Relaxed structures from a DFT study of Pt on Ga's site in GaN (P63mc)

They can include metastable forms and reference structures, such as a clean host or a free molecule. Learned potentials proposed many of the starting structures, and made any amorphous part.

A periodic cell (Ga35N36Pt, charge +2, net moment 1 μB), relaxed in HSE06:
72
Lattice="9.5516 0 0 4.7758 8.2719 0 0 0 10.3689" pbc="T T T"
Ga 3.227 1.855 0.023
Ga 6.344 1.872 0.025
Ga 4.773 4.582 0.002
Ga 7.906 4.642 0.035
Ga 11.193 4.63 0.033
Ga 6.375 7.279 0.025
Ga 12.759 7.296 0.027
Ga 9.556 7.351 0.013
N 9.563 1.868 1.897
N 4.775 4.59 1.949
N 3.189 1.838 1.954
N 6.374 1.842 1.955
N 7.95 4.607 1.964
N 11.153 4.604 1.961
N 6.368 7.346 1.957
N 9.557 7.355 1.956
N 12.747 7.355 1.957
Ga 1.638 0.891 2.597
Ga 4.782 0.915 2.604
Ga 7.927 0.901 2.601
Ga 3.191 3.678 2.608
Ga 6.361 3.683 2.61
Ga 9.549 3.742 2.603
Ga 4.78 6.42 2.607
Ga 7.968 6.444 2.611
Ga 11.145 6.443 2.608
N 1.592 0.924 4.536
N 4.785 0.922 4.548
N 7.977 0.927 4.539
N 9.557 3.68 4.541
N 4.783 6.43 4.548
N 3.189 3.678 4.55
N 6.374 3.68 4.552
N 7.971 6.441 4.551
N 11.152 6.44 4.551
Ga 3.197 1.845 5.176
Ga 6.37 1.847 5.178
Ga 9.562 1.848 5.174
Ga 4.78 4.595 5.189
Ga 7.957 4.605 5.18
Ga 11.158 4.603 5.18
Ga 6.372 7.344 5.174
Ga 12.748 7.346 5.176
Ga 9.56 7.358 5.19
N 3.187 1.831 7.137
N 6.372 1.836 7.14
N 4.774 4.585 7.141
N 7.954 4.596 7.139
N 11.146 4.595 7.142
N 6.367 7.338 7.129
N 12.742 7.344 7.135
N 9.555 7.35 7.142
N 9.56 1.841 7.161
Ga 1.612 0.893 7.71
Ga 7.954 0.904 7.699
Ga 9.549 3.703 7.722
Ga 4.78 0.912 7.761
Ga 3.185 3.671 7.768
Ga 6.365 3.676 7.77
Ga 4.78 6.419 7.766
Ga 7.965 6.434 7.769
Ga 11.144 6.435 7.763
N 1.627 0.845 9.718
N 4.792 0.917 9.727
N 7.97 0.899 9.724
N 3.174 3.666 9.729
N 6.376 3.676 9.73
N 9.525 3.756 9.746
N 4.783 6.419 9.727
N 7.973 6.441 9.725
N 11.154 6.445 9.728
Pt 9.576 1.86 10.294

A periodic cell (Ga35N36Pt, charge +1, net moment 2 μB), relaxed in HSE06:
72
Lattice="9.5516 0 0 4.7758 8.2719 0 0 0 10.3689" pbc="T T T"
Ga 3.2 1.841 0.022
Ga 7.915 4.625 0.022
Ga 11.154 4.607 0.02
Ga 6.372 7.296 0.024
Ga 9.553 7.351 0.004
N 6.397 1.841 1.942
N 4.78 4.594 1.948
N 12.755 7.37 1.941
N 3.208 1.839 1.96
N 9.626 1.877 2.03
N 7.963 4.603 1.962
N 11.159 4.611 1.958
N 6.379 7.346 1.964
N 9.563 7.356 1.952
Ga 1.651 0.898 2.622
Ga 4.801 0.919 2.594
Ga 7.972 0.922 2.6
Ga 3.193 3.679 2.603
Ga 6.371 3.682 2.595
Ga 9.566 3.733 2.621
Ga 4.785 6.429 2.597
Ga 7.975 6.439 2.606
Ga 11.159 6.449 2.594
N 4.79 0.923 4.542
N 7.978 0.928 4.545
N 6.375 3.684 4.54
N 4.788 6.433 4.542
N 11.156 6.441 4.542
N 1.614 0.916 4.561
N 3.19 3.678 4.55
N 9.562 3.694 4.56
N 7.975 6.441 4.55
Ga 3.203 1.843 5.19
Ga 9.574 1.849 5.168
Ga 6.373 1.85 5.17
Ga 4.781 4.597 5.184
Ga 7.96 4.605 5.184
Ga 11.159 4.607 5.189
Ga 6.378 7.345 5.185
Ga 12.749 7.349 5.169
Ga 9.565 7.359 5.186
N 3.18 1.831 7.146
N 6.356 1.842 7.12
N 9.555 1.837 7.135
N 4.766 4.588 7.137
N 7.947 4.596 7.135
N 11.139 4.592 7.144
N 6.364 7.337 7.136
N 9.551 7.35 7.14
N 12.735 7.335 7.119
Ga 1.593 0.899 7.74
Ga 7.946 0.907 7.683
Ga 9.537 3.684 7.741
Ga 4.776 0.915 7.768
Ga 3.177 3.67 7.775
Ga 6.359 3.676 7.768
Ga 4.774 6.423 7.768
Ga 7.96 6.431 7.775
Ga 11.142 6.431 7.768
N 7.916 0.892 9.636
N 1.632 0.842 9.728
N 4.779 0.919 9.729
N 3.164 3.663 9.733
N 6.359 3.68 9.726
N 9.506 3.751 9.724
N 4.777 6.422 9.727
N 7.966 6.436 9.729
N 11.146 6.434 9.728
Pt 9.539 1.827 10.364
Ga 6.355 1.859 10.366
Ga 4.76 4.585 10.367
Ga 12.746 7.327 10.365

A periodic cell (Ga35N36Pt, net moment 3 μB), relaxed in HSE06:
72
Lattice="9.5516 0 0 4.7758 8.2719 0 0 0 10.3689" pbc="T T T"
Ga 3.201 1.847 0.003
Ga 6.362 1.846 0.004
Pt 9.556 1.839 0.017
Ga 7.959 4.609 0.001
Ga 11.16 4.604 0.003
Ga 6.381 7.342 0.001
Ga 12.74 7.341 0.004
N 4.779 4.595 1.949
N 9.555 7.352 1.949
N 3.187 1.836 1.955
N 6.37 1.837 1.955
N 7.963 4.595 1.954
N 11.146 4.594 1.954
N 6.372 7.351 1.953
N 12.738 7.35 1.955
N 9.554 1.836 2.105
Ga 1.612 0.907 2.615
Ga 4.779 0.916 2.591
Ga 7.945 0.907 2.616
Ga 3.188 3.676 2.59
Ga 6.371 3.676 2.591
Ga 9.554 3.695 2.615
Ga 4.78 6.433 2.591
Ga 7.965 6.433 2.59
Ga 11.145 6.433 2.59
N 4.784 0.919 4.541
N 3.194 3.68 4.54
N 6.375 3.68 4.541
N 4.784 6.435 4.541
N 7.971 6.438 4.541
N 11.149 6.438 4.541
N 1.611 0.915 4.564
N 7.955 0.915 4.565
N 9.56 3.692 4.565
Ga 3.199 1.845 5.183
Ga 6.367 1.845 5.183
Ga 9.559 1.841 5.168
Ga 4.784 4.598 5.183
Ga 7.961 4.604 5.183
Ga 11.158 4.603 5.183
Ga 6.377 7.347 5.183
Ga 12.742 7.347 5.183
Ga 9.56 7.356 5.187
N 3.195 1.843 7.128
N 6.361 1.843 7.129
N 9.553 1.835 7.13
N 4.779 4.594 7.136
N 7.953 4.598 7.129
N 11.157 4.598 7.128
N 6.37 7.34 7.128
N 12.739 7.339 7.128
N 9.555 7.352 7.141
Ga 1.605 0.912 7.74
Ga 7.951 0.911 7.739
Ga 9.555 3.686 7.741
Ga 4.778 0.92 7.78
Ga 3.188 3.676 7.774
Ga 6.37 3.676 7.775
Ga 4.779 6.432 7.775
Ga 7.962 6.431 7.781
Ga 11.148 6.43 7.78
N 1.704 0.862 9.673
N 4.782 0.925 9.733
N 7.859 0.859 9.673
N 3.194 3.68 9.73
N 6.376 3.679 9.73
N 9.559 3.8 9.672
N 4.784 6.437 9.73
N 7.968 6.436 9.73
N 11.153 6.433 9.733
Ga 4.784 4.599 10.365
Ga 9.558 7.354 10.363

A periodic cell (Ga35N36Pt, charge -1, net moment 2 μB), relaxed in HSE06:
72
Lattice="9.5516 0 0 4.7758 8.2719 0 0 0 10.3689" pbc="T T T"
Pt 9.573 1.832 0.283
N 3.188 1.835 1.942
N 6.366 1.836 1.942
N 4.779 4.595 1.946
N 7.962 4.601 1.946
N 11.146 4.599 1.944
N 6.374 7.352 1.944
N 9.554 7.352 1.943
N 12.735 7.351 1.943
N 9.546 1.842 2.358
Ga 1.625 0.902 2.626
Ga 4.777 0.92 2.574
Ga 7.924 0.899 2.628
Ga 3.182 3.674 2.577
Ga 6.375 3.674 2.578
Ga 9.553 3.72 2.63
Ga 4.779 6.439 2.577
Ga 7.961 6.434 2.576
Ga 11.148 6.433 2.575
N 4.783 0.92 4.53
N 3.192 3.681 4.531
N 6.376 3.68 4.533
N 4.783 6.436 4.531
N 7.969 6.438 4.531
N 11.149 6.438 4.531
N 1.637 0.901 4.581
N 7.927 0.899 4.582
N 9.56 3.726 4.584
Ga 9.557 1.842 5.104
Ga 3.205 1.844 5.187
Ga 6.361 1.844 5.19
Ga 4.784 4.599 5.174
Ga 7.959 4.609 5.192
Ga 11.16 4.609 5.191
Ga 6.379 7.344 5.188
Ga 12.738 7.343 5.189
Ga 9.559 7.356 5.177
N 3.2 1.846 7.125
N 6.358 1.844 7.128
N 9.554 1.835 7.071
N 4.779 4.594 7.128
N 7.951 4.599 7.13
N 11.16 4.599 7.129
N 6.37 7.335 7.125
N 12.739 7.335 7.127
N 9.555 7.351 7.132
Ga 1.584 0.924 7.734
Ga 7.975 0.924 7.738
Ga 9.556 3.657 7.742
Ga 4.778 0.92 7.786
Ga 3.188 3.675 7.776
Ga 6.37 3.675 7.776
Ga 4.779 6.431 7.774
Ga 7.962 6.431 7.786
Ga 11.148 6.43 7.786
N 1.674 0.877 9.63
N 7.899 0.88 9.64
N 9.56 3.754 9.643
N 4.784 0.927 9.735
N 3.197 3.681 9.727
N 6.374 3.68 9.727
N 4.785 6.432 9.726
N 7.965 6.432 9.732
N 11.156 6.431 9.734
Ga 3.166 1.833 10.346
Ga 6.401 1.834 10.348
Ga 7.987 4.58 10.349
Ga 11.133 4.578 10.348
Ga 6.372 7.378 10.346
Ga 12.75 7.378 10.347
Ga 4.785 4.598 10.36
Ga 9.559 7.354 10.352

A periodic cell (Ga35N36Pt, charge -2, net moment 1 μB), relaxed in HSE06:
72
Lattice="9.5516 0 0 4.7758 8.2719 0 0 0 10.3689" pbc="T T T"
Ga 6.331 7.389 0.006
Ga 12.773 7.385 0
Pt 9.554 1.53 0.421
N 3.19 1.819 1.945
N 6.36 1.82 1.943
N 4.775 4.574 1.953
N 7.953 4.596 1.96
N 11.147 4.595 1.957
N 6.381 7.315 1.979
N 9.55 7.337 1.952
N 12.721 7.314 1.97
N 9.552 1.89 2.432
Ga 1.607 0.889 2.598
Ga 4.776 0.905 2.575
Ga 7.945 0.888 2.59
Ga 3.173 3.657 2.579
Ga 6.376 3.657 2.579
Ga 9.55 3.739 2.636
Ga 4.774 6.419 2.584
Ga 7.961 6.419 2.594
Ga 11.14 6.419 2.591
N 4.78 0.905 4.535
N 3.185 3.668 4.537
N 6.373 3.667 4.538
N 4.779 6.417 4.539
N 7.969 6.425 4.549
N 11.14 6.426 4.548
N 1.637 0.887 4.58
N 7.924 0.886 4.574
N 9.556 3.735 4.599
Ga 9.554 1.84 5.088
Ga 3.199 1.829 5.189
Ga 6.361 1.828 5.187
Ga 4.779 4.581 5.182
Ga 7.955 4.599 5.213
Ga 11.154 4.6 5.213
Ga 6.374 7.333 5.189
Ga 9.554 7.344 5.198
Ga 12.734 7.333 5.187
N 3.196 1.834 7.126
N 6.351 1.832 7.125
N 9.548 1.839 7.063
N 4.774 4.577 7.134
N 7.937 4.594 7.143
N 11.161 4.593 7.144
N 6.361 7.323 7.122
N 12.737 7.322 7.121
N 9.549 7.339 7.151
Ga 1.57 0.916 7.735
Ga 7.977 0.914 7.733
Ga 4.773 0.91 7.8
Ga 3.18 3.662 7.788
Ga 6.367 3.661 7.787
Ga 9.548 3.658 7.798
Ga 4.773 6.419 7.779
Ga 7.947 6.424 7.817
Ga 11.15 6.423 7.815
N 1.681 0.85 9.611
N 7.881 0.853 9.611
N 4.778 0.924 9.745
N 3.186 3.669 9.737
N 6.369 3.669 9.735
N 9.549 3.838 9.657
N 4.777 6.399 9.724
N 7.936 6.443 9.756
N 11.169 6.44 9.756
Ga 3.142 1.819 10.345
Ga 6.415 1.819 10.343
Ga 4.778 4.576 10.364
Ga 7.992 4.578 10.355
Ga 11.11 4.575 10.354
Ga 9.552 7.341 10.353

A periodic cell (Ga35N36Pt, charge -3), relaxed in HSE06:
72
Lattice="9.5516 0 0 4.7758 8.2719 0 0 0 10.3689" pbc="T T T"
Ga 3.079 1.843 0.018
Ga 6.303 7.425 0.019
Pt 10.031 1.561 0.348
N 3.251 1.833 2.008
N 6.356 1.831 1.957
N 4.772 4.587 1.952
N 7.951 4.592 1.957
N 11.143 4.593 1.969
N 6.393 7.28 2.009
N 9.558 7.337 1.958
N 12.727 7.339 1.966
N 9.445 1.887 2.332
Ga 1.566 0.924 2.48
Ga 4.794 0.902 2.594
Ga 7.914 0.902 2.618
Ga 3.181 3.662 2.581
Ga 6.371 3.663 2.579
Ga 9.535 3.707 2.617
Ga 4.774 6.427 2.581
Ga 7.973 6.41 2.594
Ga 11.146 6.421 2.586
N 1.615 0.902 4.535
N 3.185 3.688 4.537
N 6.366 3.671 4.545
N 4.761 6.42 4.536
N 7.98 6.422 4.55
N 4.792 0.897 4.551
N 7.914 0.889 4.591
N 9.551 3.723 4.59
N 11.138 6.431 4.552
Ga 3.193 1.833 5.137
Ga 9.546 1.836 5.096
Ga 6.371 7.34 5.135
Ga 6.356 1.832 5.213
Ga 4.775 4.591 5.189
Ga 7.954 4.599 5.213
Ga 11.147 4.6 5.206
Ga 9.553 7.345 5.216
Ga 12.727 7.339 5.206
N 6.341 1.839 7.144
N 9.525 1.839 7.063
N 3.208 1.857 7.066
N 4.769 4.585 7.137
N 7.933 4.594 7.143
N 11.148 4.596 7.139
N 6.352 7.298 7.062
N 12.725 7.328 7.138
N 9.538 7.347 7.168
Ga 1.581 0.908 7.622
Ga 4.747 0.927 7.827
Ga 7.96 0.919 7.801
Ga 3.173 3.662 7.78
Ga 6.36 3.667 7.797
Ga 9.541 3.654 7.805
Ga 4.772 6.43 7.779
Ga 7.928 6.432 7.826
Ga 11.137 6.423 7.833
N 1.864 0.744 9.419
N 7.831 0.858 9.661
N 3.188 3.688 9.724
N 6.356 3.674 9.742
N 9.533 3.824 9.661
N 4.76 6.413 9.722
N 4.756 0.942 9.769
N 7.924 6.429 9.763
N 11.148 6.424 9.77
Ga 6.39 1.816 10.355
Ga 11.101 4.55 10.362
Ga 4.769 4.591 10.36
Ga 7.981 4.578 10.355
Ga 9.532 7.355 10.351
Ga 12.748 7.404 10.36

A periodic cell (Ga35N36Pt, charge -1), relaxed in HSE06:
72
Lattice="9.5516 0 0 4.7758 8.2719 0 0 0 10.3689" pbc="T T T"
Ga 6.336 7.354 0.001
Pt 9.541 1.503 0.399
N 3.175 1.817 1.938
N 6.379 1.817 1.935
N 9.551 7.343 1.95
N 4.775 4.571 1.951
N 7.952 4.601 1.955
N 11.149 4.6 1.952
N 6.374 7.327 1.969
N 12.73 7.327 1.963
N 9.561 1.901 2.339
Ga 1.621 0.875 2.636
Ga 4.777 0.911 2.568
Ga 7.936 0.876 2.629
Ga 3.172 3.661 2.578
Ga 6.377 3.661 2.578
Ga 9.551 3.759 2.639
Ga 4.776 6.414 2.585
Ga 7.961 6.425 2.59
Ga 11.142 6.424 2.587
N 4.781 0.914 4.529
N 3.186 3.668 4.535
N 6.373 3.667 4.534
N 4.78 6.419 4.537
N 7.966 6.434 4.543
N 11.145 6.435 4.542
N 1.622 0.9 4.583
N 7.943 0.901 4.577
N 9.555 3.728 4.59
Ga 9.557 1.857 5.128
Ga 3.199 1.835 5.19
Ga 6.361 1.835 5.186
Ga 4.779 4.582 5.178
Ga 7.953 4.605 5.201
Ga 11.157 4.605 5.202
Ga 6.372 7.335 5.189
Ga 9.555 7.349 5.187
Ga 12.739 7.334 5.185
N 3.189 1.829 7.134
N 6.357 1.829 7.13
N 9.548 1.855 7.083
N 4.773 4.573 7.13
N 7.936 4.597 7.131
N 11.16 4.596 7.133
N 6.358 7.328 7.124
N 9.549 7.341 7.141
N 12.739 7.326 7.12
Ga 1.561 0.916 7.719
Ga 7.984 0.914 7.71
Ga 4.773 0.907 7.782
Ga 3.177 3.666 7.781
Ga 6.369 3.666 7.779
Ga 9.546 3.682 7.799
Ga 4.773 6.412 7.773
Ga 7.951 6.424 7.797
Ga 11.147 6.423 7.795
N 1.584 0.865 9.629
N 7.973 0.863 9.619
N 4.778 0.922 9.735
N 3.178 3.664 9.732
N 6.375 3.664 9.73
N 9.545 3.858 9.658
N 4.778 6.389 9.722
N 7.938 6.461 9.74
N 11.168 6.457 9.741
Ga 3.137 1.824 10.343
Ga 6.417 1.824 10.339
Ga 11.112 4.589 10.35
Ga 4.776 4.563 10.363
Ga 7.986 4.595 10.351
Ga 9.552 7.34 10.357
Ga 12.769 7.349 10.365

A periodic cell (Ga35N36Pt, charge +3), relaxed in DD-RSH-CAM:
72
Lattice="9.5516 0 0 4.7758 8.2719 0 0 0 10.3689" pbc="T T T"
Ga 3.233 1.9 0.047
Ga 6.291 1.895 0.048
Ga 4.774 4.608 0.012
Ga 7.89 4.639 0.039
Ga 11.211 4.626 0.045
Ga 6.361 7.285 0.04
Ga 12.733 7.273 0.047
Ga 9.54 7.357 0.03
N 9.542 1.838 1.884
N 3.178 1.849 1.965
N 6.352 1.848 1.966
N 4.767 4.599 1.956
N 7.945 4.598 1.961
N 11.141 4.597 1.964
N 6.357 7.349 1.961
N 12.727 7.346 1.966
N 9.541 7.356 1.967
Ga 1.649 0.883 2.611
Ga 4.764 0.914 2.62
Ga 7.879 0.88 2.619
Ga 3.187 3.687 2.623
Ga 6.347 3.688 2.622
Ga 9.541 3.757 2.617
Ga 4.768 6.425 2.621
Ga 7.957 6.44 2.618
Ga 11.124 6.439 2.619
N 1.58 0.929 4.54
N 7.955 0.927 4.544
N 9.544 3.679 4.545
N 4.769 0.925 4.558
N 3.18 3.687 4.56
N 6.362 3.686 4.561
N 4.772 6.44 4.559
N 7.955 6.442 4.558
N 11.135 6.441 4.558
Ga 9.543 1.843 5.163
Ga 3.185 1.854 5.179
Ga 6.349 1.855 5.182
Ga 4.77 4.604 5.196
Ga 7.942 4.608 5.186
Ga 11.149 4.606 5.182
Ga 6.36 7.349 5.182
Ga 12.731 7.344 5.181
Ga 9.545 7.36 5.196
N 3.173 1.845 7.144
N 6.35 1.845 7.148
N 9.536 1.837 7.146
N 4.767 4.599 7.149
N 11.136 4.596 7.147
N 12.724 7.348 7.145
N 6.357 7.354 7.15
N 7.947 4.599 7.153
N 9.54 7.356 7.15
Ga 1.593 0.919 7.677
Ga 7.93 0.91 7.671
Ga 9.543 3.69 7.679
Ga 4.761 0.917 7.758
Ga 3.182 3.684 7.768
Ga 6.351 3.684 7.771
Ga 4.766 6.431 7.768
Ga 7.955 6.441 7.766
Ga 11.125 6.437 7.759
N 4.762 0.919 9.731
N 7.95 0.927 9.738
N 1.566 0.953 9.738
N 3.184 3.688 9.731
N 6.367 3.684 9.734
N 9.556 3.655 9.732
N 4.772 6.449 9.733
N 7.96 6.445 9.731
N 11.127 6.438 9.731
Pt 9.521 1.833 10.318

A periodic cell (Ga35N36Pt, charge +2, net moment 1 μB), relaxed in DD-RSH-CAM:
72
Lattice="9.5516 0 0 4.7758 8.2719 0 0 0 10.3689" pbc="T T T"
Ga 3.23 1.856 0.024
Ga 6.342 1.875 0.027
Ga 4.771 4.583 0.001
Ga 7.903 4.642 0.034
Ga 11.191 4.63 0.031
Ga 6.374 7.277 0.027
Ga 12.761 7.299 0.028
Ga 9.556 7.351 0.013
N 9.564 1.861 1.896
N 4.774 4.59 1.949
N 3.19 1.838 1.955
N 6.373 1.843 1.957
N 7.949 4.605 1.964
N 11.152 4.603 1.96
N 6.368 7.343 1.959
N 9.557 7.354 1.957
N 12.746 7.353 1.958
Ga 1.641 0.888 2.596
Ga 4.782 0.914 2.604
Ga 7.924 0.898 2.601
Ga 3.191 3.678 2.608
Ga 6.36 3.683 2.61
Ga 9.549 3.74 2.598
Ga 4.78 6.419 2.608
Ga 7.969 6.442 2.611
Ga 11.145 6.442 2.607
N 1.592 0.924 4.536
N 4.785 0.922 4.549
N 7.977 0.927 4.54
N 9.558 3.678 4.538
N 4.783 6.43 4.549
N 3.19 3.678 4.551
N 6.373 3.68 4.552
N 7.971 6.441 4.551
N 11.153 6.44 4.551
Ga 3.197 1.845 5.176
Ga 6.37 1.848 5.177
Ga 9.563 1.847 5.175
Ga 4.78 4.594 5.189
Ga 7.957 4.604 5.178
Ga 11.158 4.602 5.178
Ga 6.372 7.343 5.174
Ga 12.748 7.346 5.176
Ga 9.561 7.357 5.189
N 3.187 1.831 7.137
N 6.372 1.836 7.14
N 4.773 4.586 7.142
N 7.953 4.597 7.137
N 11.146 4.596 7.14
N 6.367 7.338 7.13
N 12.742 7.346 7.137
N 9.555 7.35 7.143
N 9.561 1.842 7.163
Ga 1.613 0.894 7.71
Ga 7.955 0.907 7.699
Ga 9.547 3.705 7.718
Ga 4.781 0.913 7.761
Ga 3.184 3.671 7.767
Ga 6.365 3.677 7.769
Ga 4.779 6.42 7.766
Ga 7.965 6.434 7.768
Ga 11.144 6.435 7.763
N 1.631 0.842 9.721
N 4.794 0.916 9.727
N 7.973 0.907 9.727
N 3.173 3.666 9.729
N 6.373 3.678 9.729
N 9.521 3.758 9.742
N 4.783 6.42 9.727
N 7.973 6.441 9.726
N 11.155 6.447 9.728
Pt 9.581 1.861 10.295

A periodic cell (Ga35N36Pt, charge +1, net moment 2 μB), relaxed in DD-RSH-CAM:
72
Lattice="9.5516 0 0 4.7758 8.2719 0 0 0 10.3689" pbc="T T T"
Ga 3.201 1.842 0.022
Ga 7.915 4.625 0.022
Ga 11.154 4.607 0.019
Ga 6.372 7.296 0.024
Ga 9.552 7.351 0.004
N 6.396 1.841 1.943
N 4.779 4.594 1.948
N 12.755 7.37 1.942
N 3.208 1.839 1.961
N 9.623 1.875 2.034
N 7.962 4.602 1.962
N 11.159 4.611 1.958
N 6.378 7.345 1.964
N 9.563 7.356 1.953
Ga 1.65 0.898 2.621
Ga 4.8 0.919 2.594
Ga 7.971 0.921 2.603
Ga 3.193 3.679 2.602
Ga 6.371 3.682 2.595
Ga 9.566 3.732 2.619
Ga 4.785 6.429 2.597
Ga 7.975 6.438 2.606
Ga 11.158 6.449 2.593
N 4.79 0.923 4.542
N 7.978 0.927 4.548
N 6.375 3.684 4.541
N 4.788 6.434 4.543
N 11.156 6.442 4.542
N 1.615 0.916 4.561
N 3.191 3.678 4.551
N 9.562 3.695 4.56
N 7.975 6.441 4.551
Ga 3.203 1.843 5.189
Ga 9.574 1.849 5.167
Ga 6.373 1.85 5.171
Ga 4.782 4.596 5.184
Ga 7.96 4.605 5.183
Ga 11.159 4.607 5.188
Ga 6.378 7.346 5.184
Ga 12.749 7.348 5.17
Ga 9.565 7.359 5.186
N 3.181 1.831 7.145
N 6.357 1.842 7.122
N 9.556 1.838 7.135
N 4.766 4.588 7.138
N 7.947 4.596 7.134
N 11.139 4.592 7.144
N 6.364 7.337 7.136
N 9.551 7.35 7.141
N 12.735 7.336 7.121
Ga 1.594 0.899 7.737
Ga 7.948 0.909 7.682
Ga 9.538 3.685 7.738
Ga 4.776 0.915 7.767
Ga 3.178 3.671 7.774
Ga 6.36 3.677 7.767
Ga 4.774 6.423 7.768
Ga 7.96 6.431 7.774
Ga 11.142 6.431 7.768
N 7.92 0.893 9.637
N 1.631 0.841 9.726
N 4.779 0.918 9.73
N 3.164 3.663 9.733
N 6.36 3.68 9.727
N 9.506 3.752 9.722
N 4.777 6.422 9.728
N 7.965 6.436 9.73
N 11.146 6.435 9.728
Pt 9.541 1.827 10.362
Ga 6.354 1.859 10.366
Ga 4.76 4.584 10.367
Ga 12.746 7.326 10.366

A periodic cell (Ga35N36Pt, net moment 3 μB), relaxed in DD-RSH-CAM:
72
Lattice="9.5516 0 0 4.7758 8.2719 0 0 0 10.3689" pbc="T T T"
Ga 3.202 1.846 0.002
Ga 6.361 1.846 0.004
Pt 9.556 1.839 0.014
Ga 7.959 4.61 0
Ga 11.16 4.605 0.002
Ga 6.382 7.341 0
Ga 12.739 7.34 0.003
N 4.779 4.594 1.95
N 9.555 7.351 1.95
N 3.186 1.836 1.955
N 6.37 1.837 1.956
N 7.963 4.595 1.954
N 11.146 4.593 1.955
N 6.372 7.351 1.954
N 12.738 7.35 1.955
N 9.554 1.836 2.107
Ga 1.612 0.908 2.616
Ga 4.778 0.917 2.59
Ga 7.946 0.908 2.617
Ga 3.188 3.676 2.59
Ga 6.371 3.676 2.591
Ga 9.555 3.695 2.616
Ga 4.78 6.433 2.591
Ga 7.965 6.433 2.59
Ga 11.145 6.433 2.59
N 4.784 0.919 4.541
N 3.194 3.681 4.541
N 6.375 3.681 4.542
N 4.785 6.435 4.542
N 7.971 6.438 4.541
N 11.149 6.438 4.541
N 1.612 0.916 4.566
N 7.956 0.915 4.566
N 9.56 3.693 4.566
Ga 3.199 1.845 5.183
Ga 6.367 1.845 5.183
Ga 9.559 1.841 5.168
Ga 4.784 4.598 5.183
Ga 7.961 4.604 5.183
Ga 11.159 4.603 5.183
Ga 6.377 7.347 5.183
Ga 12.742 7.346 5.183
Ga 9.56 7.356 5.186
N 3.196 1.843 7.128
N 6.36 1.843 7.129
N 9.553 1.835 7.132
N 4.779 4.594 7.138
N 7.953 4.598 7.129
N 11.157 4.598 7.129
N 6.37 7.34 7.129
N 12.739 7.338 7.128
N 9.555 7.351 7.141
Ga 1.606 0.912 7.739
Ga 7.951 0.91 7.737
Ga 9.555 3.687 7.74
Ga 4.778 0.92 7.779
Ga 3.188 3.676 7.774
Ga 6.37 3.676 7.775
Ga 4.779 6.432 7.774
Ga 7.962 6.431 7.78
Ga 11.148 6.431 7.78
N 1.706 0.86 9.672
N 4.782 0.924 9.733
N 7.857 0.858 9.672
N 3.194 3.68 9.731
N 6.377 3.679 9.731
N 9.559 3.803 9.672
N 4.785 6.438 9.731
N 7.968 6.436 9.731
N 11.152 6.434 9.733
Ga 4.784 4.599 10.365
Ga 9.558 7.354 10.362

A periodic cell (Ga35N36Pt, charge -1, net moment 2 μB), relaxed in DD-RSH-CAM:
72
Lattice="9.5516 0 0 4.7758 8.2719 0 0 0 10.3689" pbc="T T T"
Pt 9.572 1.835 0.244
N 3.183 1.833 1.944
N 6.369 1.834 1.945
N 4.778 4.595 1.948
N 7.965 4.598 1.947
N 11.142 4.596 1.946
N 6.373 7.356 1.946
N 9.554 7.351 1.946
N 12.735 7.354 1.946
N 9.546 1.84 2.358
Ga 1.621 0.903 2.636
Ga 4.777 0.921 2.573
Ga 7.929 0.901 2.638
Ga 3.181 3.673 2.574
Ga 6.376 3.673 2.576
Ga 9.552 3.713 2.639
Ga 4.779 6.44 2.575
Ga 7.96 6.434 2.575
Ga 11.148 6.432 2.575
N 4.783 0.92 4.531
N 3.193 3.681 4.53
N 6.375 3.679 4.532
N 4.783 6.436 4.531
N 7.969 6.438 4.532
N 11.149 6.438 4.532
N 1.633 0.904 4.588
N 7.932 0.902 4.59
N 9.56 3.721 4.59
Ga 9.557 1.842 5.122
Ga 3.204 1.844 5.186
Ga 6.361 1.843 5.188
Ga 4.783 4.599 5.172
Ga 7.958 4.609 5.188
Ga 11.16 4.608 5.189
Ga 6.379 7.344 5.185
Ga 12.738 7.343 5.188
Ga 9.559 7.356 5.176
N 3.202 1.847 7.123
N 6.357 1.846 7.127
N 9.554 1.835 7.09
N 4.779 4.593 7.128
N 7.948 4.599 7.126
N 11.162 4.599 7.127
N 6.369 7.332 7.123
N 12.74 7.333 7.127
N 9.555 7.351 7.134
Ga 1.59 0.92 7.733
Ga 7.969 0.921 7.739
Ga 9.555 3.666 7.741
Ga 4.779 0.921 7.781
Ga 3.19 3.676 7.772
Ga 6.37 3.676 7.773
Ga 4.78 6.431 7.772
Ga 7.961 6.43 7.782
Ga 11.149 6.43 7.782
N 1.692 0.867 9.627
N 7.884 0.871 9.639
N 9.56 3.777 9.64
N 4.785 0.925 9.732
N 3.196 3.681 9.727
N 6.374 3.68 9.727
N 4.785 6.433 9.726
N 7.968 6.434 9.73
N 11.155 6.433 9.732
Ga 3.174 1.833 10.345
Ga 6.393 1.834 10.348
Ga 7.983 4.587 10.347
Ga 11.137 4.586 10.348
Ga 6.376 7.371 10.345
Ga 12.746 7.371 10.348
Ga 4.784 4.598 10.36
Ga 9.559 7.354 10.353
